Relaxed structures: Ge3Si13

The amount of Ga in Ge3Si13 was varied, by putting it in place of one Si atom (site 7 of 13) in cells of 32 and 16 atoms. In each cell the atoms and the lattice relaxed.

Ga substituting for Si (site 7 of 13) in Ge3Si13 (Pm), 3.85% Ga, relaxed in PBE (GPAW) (doubtful):
32
Lattice="-6.7612 3.9215 0.0035 -6.7612 -3.9215 0.0035 4.4962 0 12.808" pbc="T T T"
Si -5.634 -1.961 0.821
Ge -9.011 0.002 0.803
Ge -2.25 -0.002 0.8
Si -5.634 1.961 0.8
Si -7.861 -1.961 1.64
Si -11.302 -0.002 1.627
Si -4.541 0.002 1.624
Si -7.855 1.961 1.595
Si -7.872 -1.961 4.018
Si -11.283 0.007 4.009
Si -4.521 -0.007 4.006
Ga -7.88 1.961 3.997
Si -3.423 -1.961 4.804
Si -6.757 -0.03 4.814
Si 0.004 0.03 4.811
Si -3.387 1.961 4.777
Si -3.402 -1.961 7.155
Si -6.756 -0.015 7.158
Si 0.005 0.015 7.155
Si -3.385 1.961 7.152
Ge -5.648 -1.961 8.041
Ge -9.021 0.001 8.007
Ge -2.259 -0.001 8.004
Ge -5.649 1.961 8.001
Si -5.646 -1.961 10.446
Si -9.017 0 10.447
Si -2.256 0 10.443
Si -5.647 1.961 10.438
Si -1.139 -1.961 11.238
Si -4.52 -0.005 11.19
Si 2.241 0.005 11.187
Si -1.131 1.961 11.231

Ga substituting for Si (site 7 of 13) in Ge3Si13 (Pm), 7.69% Ga, relaxed in PBE (GPAW) (doubtful):
16
Lattice="0 -3.9076 0 -6.8106 0 -0.014 2.2485 0 -12.8462" pbc="T T T"
Si -3.425 -1.954 -12.054
Ge -0.022 0 -12.061
Si 1.149 -1.954 -11.274
Si -2.323 0 -11.235
Ga 1.106 -1.954 -8.848
Si -2.297 0 -8.834
Si -1.198 -1.954 -8.041
Si -4.5 0 -7.994
Si -1.156 -1.954 -5.674
Si -4.53 0 -5.656
Ge -3.408 -1.954 -4.799
Ge -0.005 0 -4.831
Si -3.412 -1.954 -2.376
Si 0.002 0 -2.376
Si -5.672 -1.954 -1.601
Si -2.274 0 -1.644
